Relaxed structures: GeSb2S4

One point defect at a time was put into GeSb2S4: Sb vacancy (site 1 of 2); Ge-on-Sb antisite (site 2 of 2); Ge-on-S antisite (site 3 of 4). The perfect cell has 28 atoms. Its lattice was held, and the atoms relaxed.

A neutral Sb vacancy (site 1 of 2) in GeSb2S4 (R3m), 28-atom cell, relaxed in rev-vdW-DF2 (VASP):
{"group": "R3m", "cell": {"a": 7.728, "c": 37.72}, "sites": [["Ge", "3a", 0, 0, 0.9522], ["Ge", "9b", 0.1795, 0.359, 0.2583], ["S", "3a", 0, 0, 0.208], ["S", "3a", 0, 0, 0.3617], ["S", "3a", 0, 0, 0.6269], ["S", "3a", 0, 0, 0.7868], ["S", "9b", 0.003, 0.5015, 0.3681], ["S", "9b", 0.0087, 0.5044, 0.2136], ["S", "9b", 0.0108, 0.5054, 0.6297], ["S", "9b", 0.0125, 0.5063, 0.7935], ["Sb", "3a", 0, 0, 0.5048], ["Sb", "9b", 0.1704, 0.3409, 0.8329], ["Sb", "9b", 0.1721, 0.3441, 0.4]]}

A neutral Ge-on-S antisite (site 3 of 4) in GeSb2S4 (R3m), 28-atom cell, relaxed in rev-vdW-DF2 (VASP):
{"group": "R3m", "cell": {"a": 7.728, "c": 37.72}, "sites": [["Ge", "3a", 0, 0, 0.2892], ["Ge", "3a", 0, 0, 0.4321], ["Ge", "9b", 0.0053, 0.5027, 0.4305], ["S", "3a", 0, 0, 0.1289], ["S", "3a", 0, 0, 0.7153], ["S", "3a", 0, 0, 0.8652], ["S", "9b", 0.0011, 0.5006, 0.288], ["S", "9b", 0.0011, 0.5006, 0.7094], ["S", "9b", 0.003, 0.5015, 0.8668], ["S", "9b", 0.1672, 0.3345, 0.4632], ["Sb", "3a", 0, 0, 0.004], ["Sb", "3a", 0, 0, 0.5721], ["Sb", "9b", 0.0023, 0.5011, 0.0008], ["Sb", "9b", 0.1686, 0.3372, 0.9057]]}
